Computed properties of B2Al4P3As3 (P3m1)

This crystal was derived from Ga2Al4P3As3 (P3m1; itself made from AlAs by substitution) by replacing Ga by B.

How was it computed?
Structure relaxed by r2SCAN in our DFT code. Also run on that structure: the hybrid HSE06 (our DFT code). Relaxed separately: PBEsol (our DFT code).

Computing times, on virtual CPUs of a shared AMD EPYC server
Method | k-points | One run
r2SCAN (our DFT code) | 7×7×1 | 26 s on 1 CPU
PBEsol (our DFT code) | 7×7×1 | 17 s on 1 CPU
r2SCAN+D4 (our DFT code) | 7×7×1 | 12 s on 1 CPU
mBEEF (VASP) | 7×7×1 | not given
r2SCANh (VASP) | 4×4×1 | not given
HSE06 (our DFT code) | 4×4×1 | 44 s on 1 CPU
One run is the wall time to compute the 12-atom cell from scratch, at fixed geometry with those k-points, plus any analysis of its bands, orbitals and charges, which differs between methods.

The formation energy's elemental references include orthorhombic P.

What does the calculation predict?
Property | Method and value
Band gap (eV) | r2SCAN gives 0.61, HSE06 gives 1.10, PBEsol gives 0.27
Formation energy (eV/atom) | r2SCAN gives −0.249, PBEsol gives −0.120
Volume per atom (Å³) | r2SCAN gives 18.73, PBEsol gives 18.52
Bulk modulus (GPa) | PBEsol gives 89

In r2SCAN the gap is direct; the valence edge is mainly As p; the conduction edge is mainly B s and P s.

What is known of its stability?
At 0 K, r2SCAN finds no imaginary vibration at the zone centre.

Where are the atoms?
The crystal is trigonal, P3m1 (No. 156), with a = 3.716 Å, c = 18.795 Å. Its sites are Al 1b (1/3, 2/3, 0.9951), 1c (2/3, 1/3, 0.1766), 1c (2/3, 1/3, 0.4998), 1b (1/3, 2/3, 0.6718); P 1c (2/3, 1/3, 0.3033), 1c (2/3, 1/3, 0.6250), 1b (1/3, 2/3, 0.7987); B 1b (1/3, 2/3, 0.3361), 1c (2/3, 1/3, 0.8315); As 1b (1/3, 2/3, 0.1241), 1b (1/3, 2/3, 0.4472), 1c (2/3, 1/3, 0.9427).